Crystal record: MoIrGeSi (P4mm)

MoIrGeSi was modelled from RuIrGeSi (P4mm; itself made from RuSi by substitution) by replacing Ru by Mo.

Our DFT code relaxed the cell in r2SCAN, with our DFT code's soft PAW datasets, plane waves to 500 eV, Gaussian smearing of 0.1 eV. A copy was also relaxed with the hybrid HSE06 (our DFT code).

Computing times, on virtual CPUs of a shared AMD EPYC server
Method | k-points | One run
r2SCAN (our DFT code) | 14×14×6 | 53 s on 1 CPU
r2SCAN+SOC (our DFT code) | 14×14×6 | 1.8 min on 1 CPU
HSE06 (our DFT code) | 11×11×5 | 40 s on 4 CPUs
RPA@r2SCAN (VASP) | n/a | not given
One run is the wall time to compute the 4-atom cell from scratch, at fixed geometry with those k-points, plus any analysis of its bands, orbitals and charges, which differs between methods. The RPA's time for a cell covers about twenty starts of its program, on the primitive cell and several k-meshes, which count as one run.

The plasma energy is the unscreened one, from the bands' slopes on the Fermi surface, which was sampled on a fine grid of its own, and not on the k-mesh. It is not the plasmon's energy, which is shifted by transitions between bands. Among metals that have been measured, Drude fits to optical data mostly come within 10% of such values for simple and noble metals. They are up to about 40% lower for transition metals and their compounds, and lower still for strongly correlated ones. The mean over directions is a root mean square. Spin-orbit coupling can matter with Ir: in tests on metals with 5d elements, it lowered the plasma energy by 5% typically and 17% at most. The product ρλ of resistivity and mean free path follows from the Fermi surface alone, which was sampled on a fine grid of its own, and not on the k-mesh. It assumes one mean free path λ for all electrons, and gives neither ρ nor λ by itself. The smaller it is, the less resistivity a thin film's or wire's surfaces add. As a guide to real films it is rough: among metals that have been measured, fits to resistivity against thickness match it for some, and are larger for most, at times tenfold. The mean over directions is a harmonic one. Spin-orbit coupling can matter with Ir: in tests on W and Pt, it raised ρλ by 10 to 25%. HSE06 tends to make a metal's bands too wide and its moments too large, so a GGA is often nearer to measurement.

{"space_group": "P4mm (No. 99)", "abc_angstrom": [3.032, 3.032, 6.085], "angles": [90, 90, 90], "sites": [["Si", "1b", 0.5, 0.5, 0.7439], ["Ge", "1b", 0.5, 0.5, 0.2598], ["Mo", "1a", 0, 0, 0.5077], ["Ir", "1a", 0, 0, 0.9886]]}

Formation energy (eV/atom): r2SCAN gives −0.091, HSE06 gives −0.169
Volume per atom (Å³): r2SCAN gives 13.98, HSE06 gives 13.84
Drude plasma energy (mean over directions), in eV: r2SCAN gives 6.29
Resistivity times mean free path, ρλ (mean over directions), in 10⁻¹⁶ Ω m²: r2SCAN gives 8.3

It has no band gap in r2SCAN, and the states at the Fermi level are mainly Mo d and Ir d. It has none in HSE06 either.

At 0 K, PBEsol in our DFT code finds no imaginary vibration in a supercell of 200 atoms. The RPA's numerical error is about 5 meV per atom in a crystal with a clear gap and 15 in one without, or at times three times that, so it doesn't resolve smaller differences. In RPA@r2SCAN (VASP), at the r2SCAN geometry, this crystal's formation energy from the elements is −0.099 eV/atom.